Computed properties of NbSn2PtSe8 (P2/m)

This crystal was modelled from NbSn2PtS8 (P2/m; itself made from SnS2 by substitution) by replacing S by Se.

We optimised the atoms and lattice with plane-wave r2SCAN+D3(BJ) in VASP, keeping the symmetry. We then ran the hybrid HSE06+D3(BJ) (VASP) on the result. For comparison we relaxed it with rev-vdW-DF2 (VASP).

Computing times, on virtual CPUs of a shared AMD EPYC server
Method | k-points | One run
r2SCAN+D3(BJ) (VASP) | 6×4×5 | not given
r2SCAN+D3(BJ) (GPAW) | 6×4×5 | 6.3 min on 8 CPUs
rev-vdW-DF2 (VASP) | 6×4×5 | not given
MS1 (VASP) | 6×4×5 | not given
HSE06+D3(BJ) (VASP) | 6×4×6 | not given
One run is the wall time to compute the 12-atom cell from scratch, at fixed geometry with those k-points, plus any analysis of its bands, orbitals and charges, which differs between methods. HSE06+D3(BJ) (VASP) takes its exact exchange from every second k-point along each axis.

A machine-learned potential finds that this structure, once disturbed, distorts and gains at least 9 meV per atom. HSE06+D3(BJ) tends to make a metal's bands too wide and its moments too large, so a GGA is often nearer to measurement. The density of states is a broadened average over interpolated bands, and can be 20% or more from the value at the Fermi level itself. A review of the runs doubts the density of states from HSE06+D3(BJ) (VASP), as the run may have ended in a false, metastable or unconverged electronic or spin state.

data_NbSn2PtSe8
_symmetry_space_group_name_H-M 'P2/m'
_symmetry_Int_Tables_number 10
_cell_length_a 6.017
_cell_length_b 7.446
_cell_length_c 6.619
_cell_angle_alpha 90
_cell_angle_beta 90.28
_cell_angle_gamma 90
loop_
_atom_site_label
_atom_site_fract_x
_atom_site_fract_y
_atom_site_fract_z
Se1 0.2467 0 0.307
Se2 0.7556 0.2439 0.1523
Se3 0.2577 0.5 0.3211
Nb1 0 0.5 0
Sn1 0 0.248 0.5
Pt1 0 0 0

Property | r2SCAN+D3(BJ) | HSE06+D3(BJ) | rev-vdW-DF2
Formation energy (eV/atom) | −0.502 | n/a | −0.410
Volume per atom (Å³) | 24.71 | n/a | 24.48
Density of states within 0.4 eV of E_F (states/eV per atom) | 0.30 | 0.16 | 0.41

It has no band gap in r2SCAN+D3(BJ). It has none in HSE06+D3(BJ) either.